Relaxed structures: BaMnN3

The outermost plane of Mn on both faces of a (100) film of BaMnN3 was replaced by Tc or Re. The film has 40 atoms in its cell. They relaxed, at the in-plane lattice that an earlier step gave it.

A (100) film of BaMnN3, about 8 Å thick (on the ordered crystal's own axes), relaxed in PBEsol:
40
Lattice="12.28 0 0 0 5.583 0 0 0 20.5096" pbc="T T F"
N 10.874 1.396 6.854
N 1.406 4.187 6.854
N 6.14 0 6.954
Mn 5.199 1.396 7.02
N 6.14 2.791 6.954
Mn 7.081 4.187 7.02
Ba 1.408 1.396 7.58
Ba 10.872 4.187 7.58
N 10.74 1.396 8.072
N 1.54 4.187 8.072
N 4.071 1.396 8.282
N 8.209 4.187 8.282
Ba 7.858 1.396 8.87
Ba 4.422 4.187 8.87
N 3.687 1.396 9.503
N 8.593 4.187 9.503
Mn 11.26 1.396 9.703
Mn 1.02 4.187 9.703
N 0 0 9.907
N 0 2.791 9.907
N 6.14 0 10.603
N 6.14 2.791 10.603
Mn 5.12 1.396 10.806
Mn 7.16 4.187 10.806
N 9.827 1.396 11.007
N 2.453 4.187 11.007
Ba 1.718 1.396 11.64
Ba 10.562 4.187 11.64
N 10.211 1.396 12.228
N 2.069 4.187 12.228
N 4.6 1.396 12.437
N 7.68 4.187 12.437
Ba 7.548 1.396 12.93
Ba 4.732 4.187 12.93
Mn 11.339 1.396 13.49
Mn 0.941 4.187 13.49
N 0 0 13.556
N 0 2.791 13.556
N 4.734 1.396 13.655
N 7.546 4.187 13.655

A (100) film of BaMnN3, about 8 Å thick (on the ordered crystal's own axes), relaxed in r2SCAN:
40
Lattice="12.28 0 0 0 5.583 0 0 0 20.5096" pbc="T T F"
N 6.14 0 6.875
N 10.849 1.396 6.862
N 6.14 2.791 6.875
N 1.431 4.187 6.862
Mn 5.203 1.396 6.987
Mn 7.077 4.187 6.987
Ba 1.44 1.396 7.522
Ba 10.84 4.187 7.522
N 10.739 1.396 8.083
N 1.541 4.187 8.083
N 4.103 1.396 8.268
N 8.177 4.187 8.268
Ba 7.872 1.396 8.837
Ba 4.408 4.187 8.837
N 3.697 1.396 9.491
N 8.583 4.187 9.491
Mn 11.265 1.396 9.708
Mn 1.015 4.187 9.708
N 0 0 9.913
N 0 2.791 9.913
N 6.14 0 10.596
N 6.14 2.791 10.596
Mn 5.125 1.396 10.801
Mn 7.155 4.187 10.801
N 9.837 1.396 11.018
N 2.443 4.187 11.018
Ba 1.732 1.396 11.673
Ba 10.548 4.187 11.673
N 10.243 1.396 12.242
N 2.037 4.187 12.242
N 4.599 1.396 12.427
N 7.681 4.187 12.427
Ba 7.58 1.396 12.987
Ba 4.7 4.187 12.987
Mn 11.343 1.396 13.522
Mn 0.937 4.187 13.522
N 0 0 13.634
N 4.709 1.396 13.647
N 0 2.791 13.634
N 7.571 4.187 13.647

A (100) film of BaMnN3, about 8 Å thick (on the ordered crystal's own axes), with Tc for the outermost Mn, relaxed in PBEsol:
40
Lattice="12.28 0 0 0 5.583 0 0 0 19.8039" pbc="T T F"
N 6.14 0 6.342
N 6.14 2.791 6.342
Tc 5.036 1.396 6.464
N 10.805 1.396 6.513
N 1.475 4.187 6.513
Tc 7.244 4.187 6.464
Ba 1.333 1.396 7.215
Ba 10.947 4.187 7.215
N 10.714 1.396 7.736
N 1.566 4.187 7.736
N 3.939 1.396 7.925
N 8.341 4.187 7.925
Ba 7.867 1.396 8.531
Ba 4.413 4.187 8.531
N 3.666 1.396 9.179
N 8.614 4.187 9.179
Mn 11.255 1.396 9.363
Mn 1.025 4.187 9.363
N 0 0 9.582
N 0 2.791 9.582
N 6.14 0 10.222
N 6.14 2.791 10.222
Mn 5.115 1.396 10.44
Mn 7.165 4.187 10.44
N 9.806 1.396 10.625
N 2.474 4.187 10.625
Ba 1.727 1.396 11.273
Ba 10.553 4.187 11.273
N 10.079 1.396 11.879
N 2.201 4.187 11.879
N 4.574 1.396 12.068
N 7.706 4.187 12.068
Ba 7.473 1.396 12.589
Ba 4.807 4.187 12.589
N 4.665 1.396 13.29
Tc 11.176 1.396 13.34
Tc 1.104 4.187 13.34
N 7.615 4.187 13.29
N 0 0 13.462
N 0 2.791 13.462

A (100) film of BaMnN3, about 8 Å thick (on the ordered crystal's own axes), with Tc for the outermost Mn, relaxed in r2SCAN:
40
Lattice="12.28 0 0 0 5.583 0 0 0 19.8039" pbc="T T F"
N 6.14 0 6.219
N 6.14 2.791 6.219
Tc 5.041 1.396 6.412
Tc 7.239 4.187 6.412
N 10.778 1.396 6.517
N 1.502 4.187 6.517
Ba 1.366 1.396 7.151
Ba 10.914 4.187 7.151
N 10.717 1.396 7.742
N 1.563 4.187 7.742
N 3.993 1.396 7.906
N 8.287 4.187 7.906
Ba 7.878 1.396 8.499
Ba 4.402 4.187 8.499
N 3.682 1.396 9.157
N 8.598 4.187 9.157
Mn 11.263 1.396 9.363
Mn 1.017 4.187 9.363
N 0 0 9.592
N 0 2.791 9.592
N 6.14 0 10.211
N 6.14 2.791 10.211
Mn 5.123 1.396 10.441
Mn 7.157 4.187 10.441
N 9.822 1.396 10.647
N 2.458 4.187 10.647
Ba 1.738 1.396 11.305
Ba 10.542 4.187 11.305
N 10.133 1.396 11.898
N 2.147 4.187 11.898
N 4.577 1.396 12.062
N 7.703 4.187 12.062
Ba 7.506 1.396 12.653
Ba 4.774 4.187 12.653
N 4.638 1.396 13.287
N 7.642 4.187 13.287
Tc 11.181 1.396 13.392
Tc 1.099 4.187 13.392
N 0 0 13.585
N 0 2.791 13.585

A (100) film of BaMnN3, about 8 Å thick (on the ordered crystal's own axes), with Re for the outermost Mn, relaxed in PBEsol:
40
Lattice="12.28 0 0 0 5.583 0 0 0 19.8039" pbc="T T F"
N 6.14 0 6.073
N 6.14 2.791 6.073
Re 5.058 1.396 6.435
Re 7.222 4.187 6.435
N 10.865 1.396 6.486
N 1.415 4.187 6.486
Ba 1.404 1.396 7.14
Ba 10.876 4.187 7.14
N 10.757 1.396 7.705
N 1.523 4.187 7.705
N 4.046 1.396 7.938
N 8.234 4.187 7.938
Ba 7.901 1.396 8.592
Ba 4.379 4.187 8.592
N 3.691 1.396 9.185
N 8.589 4.187 9.185
Mn 11.265 1.396 9.339
Mn 1.015 4.187 9.339
N 0 0 9.557
N 0 2.791 9.557
N 6.14 0 10.247
N 6.14 2.791 10.247
Mn 5.125 1.396 10.465
Mn 7.155 4.187 10.465
N 9.831 1.396 10.619
N 2.449 4.187 10.619
Ba 1.761 1.396 11.212
Ba 10.519 4.187 11.212
N 10.186 1.396 11.866
N 2.094 4.187 11.866
N 4.617 1.396 12.099
N 7.663 4.187 12.099
Ba 7.544 1.396 12.664
Ba 4.736 4.187 12.664
N 4.725 1.396 13.318
N 7.555 4.187 13.318
Re 11.198 1.396 13.369
Re 1.082 4.187 13.369
N 0 0 13.731
N 0 2.791 13.731

A (100) film of BaMnN3, about 8 Å thick (on the ordered crystal's own axes), with Re for the outermost Mn, relaxed in r2SCAN:
40
Lattice="12.28 0 0 0 5.583 0 0 0 19.8039" pbc="T T F"
N 6.14 0 5.938
N 6.14 2.791 5.938
Re 5.085 1.396 6.37
Re 7.195 4.187 6.37
N 10.84 1.396 6.507
N 1.44 4.187 6.507
Ba 1.441 1.396 7.084
Ba 10.839 4.187 7.084
N 10.766 1.396 7.73
N 1.514 4.187 7.73
N 4.11 1.396 7.896
N 8.17 4.187 7.896
Ba 7.929 1.396 8.569
Ba 4.351 4.187 8.569
N 3.709 1.396 9.138
N 8.571 4.187 9.138
Mn 11.276 1.396 9.358
Mn 1.004 4.187 9.358
N 0 0 9.593
N 0 2.791 9.593
N 6.14 0 10.211
N 6.14 2.791 10.211
Mn 5.136 1.396 10.446
Mn 7.144 4.187 10.446
N 9.849 1.396 10.666
N 2.431 4.187 10.666
Ba 1.789 1.396 11.234
Ba 10.491 4.187 11.234
N 10.25 1.396 11.908
N 2.03 4.187 11.908
N 4.626 1.396 12.074
N 7.654 4.187 12.074
Ba 7.581 1.396 12.72
Ba 4.699 4.187 12.72
N 4.7 1.396 13.297
N 7.58 4.187 13.297
Re 11.225 1.396 13.434
Re 1.055 4.187 13.434
N 0 0 13.866
N 0 2.791 13.866
